Relaxed structures: Ta2O5

In Ta2O5, every Ta atom was replaced by V or Nb. Each began in the structure of Ta2O5, and the atoms and the lattice relaxed within its symmetry.

Nb2O5 (Pmm2), unstable to distortion according to a learned potential, relaxed in PBE (VASP):
{"group": "Pmm2", "cell": {"a": 3.839, "b": 7.414, "c": 6.234}, "sites": [["Nb", "1a", 0, 0, 0.4593], ["Nb", "1b", 0, 0.5, 0.5229], ["Nb", "2g", 0, 0.2514, 0.9938], ["O", "1a", 0, 0, 0.1163], ["O", "1b", 0, 0.5, 0.8612], ["O", "1c", 0.5, 0, 0.4319], ["O", "1d", 0.5, 0.5, 0.5605], ["O", "2g", 0, 0.1673, 0.7078], ["O", "2g", 0, 0.2975, 0.3338], ["O", "2h", 0.5, 0.2741, 0.0256]]}

V2O5 (Pmm2), held on the lattice of Ta2O5, spin-polarized, relaxed in PBE (VASP):
{"group": "Pmm2", "cell": {"a": 3.866, "b": 7.416, "c": 6.231}, "sites": [["O", "1a", 0, 0, 0.0762], ["O", "1b", 0, 0.5, 0.9345], ["O", "1c", 0.5, 0, 0.47], ["O", "1d", 0.5, 0.5, 0.5406], ["O", "2g", 0, 0.1746, 0.7073], ["O", "2g", 0, 0.3254, 0.3034], ["O", "2h", 0.5, 0.25, 0.0053], ["V", "1a", 0, 0, 0.5318], ["V", "1b", 0, 0.5, 0.4787], ["V", "2g", 0, 0.25, 0.0053]]}
